Relaxed structures: NbCo2SbS2

One point defect at a time was put into NbCo2SbS2: S vacancy (next to 3 Co and 1 Nb); Sb vacancy. The perfect cell has 24 atoms. Its lattice was held, and the atoms relaxed.

A neutral S vacancy (next to 3 Co and 1 Nb) in NbCo2SbS2 (Pmn21), 24-atom cell, relaxed in PBEsol (VASP):
23
Lattice="-3.6249 0 -5.6574 3.6249 0 -5.6574 0 -9.2997 0" pbc="T T T"
Co -0.026 -1.021 -11.188
Sb 0.001 -6.855 -9.287
Nb -0.001 -1.984 -9.056
Co -1.812 -8.232 -8.357
S 0.014 -4.779 -7.873
S 0.008 -0.006 -7.597
Nb 1.812 -7.297 -6.353
Sb 1.812 -2.495 -6.344
Sb -1.812 -2.411 -6.331
Nb -1.812 -7.375 -6.169
Co -0.01 -5.812 -5.865
Co 0.026 -1.021 -5.531
S 1.812 -4.573 -5.014
S -1.812 -4.541 -5.03
S 1.812 -9.187 -4.798
Sb -0.001 -6.855 -3.629
Nb 0.001 -1.984 -3.398
Co -1.812 -3.511 -2.972
Co 1.812 -3.52 -2.964
Co -1.812 -8.302 -2.828
S -0.014 -4.779 -2.215
S -0.008 -0.006 -1.94
Co 0.01 -5.812 -0.208

A neutral Sb vacancy in NbCo2SbS2 (Pmn21), 24-atom cell, relaxed in PBEsol (VASP):
23
Lattice="-3.6249 0 -5.6574 3.6249 0 -5.6574 0 -9.2997 0" pbc="T T T"
Co 0 -1.073 -11.03
Nb 0 -1.873 -8.733
S 0 -4.721 -7.891
S 0 -8.796 -7.617
Sb -1.858 -2.538 -6.356
Sb 1.858 -2.538 -6.356
Nb -1.803 -7.279 -6.26
Nb 1.803 -7.279 -6.26
Co 0 -5.713 -5.871
Co 0 -0.964 -5.866
S -1.852 -4.665 -5.009
S 1.852 -4.665 -5.009
S -1.791 -9.27 -4.815
S 1.791 -9.27 -4.815
Sb 0 -6.85 -3.574
Nb 0 -1.858 -3.504
Co -1.788 -3.511 -2.998
Co 1.788 -3.511 -2.998
Co -1.612 -8.564 -2.788
Co 1.612 -8.564 -2.788
S 0 -4.707 -2.275
S 0 -0.188 -1.763
Co 0 -5.707 -0.322
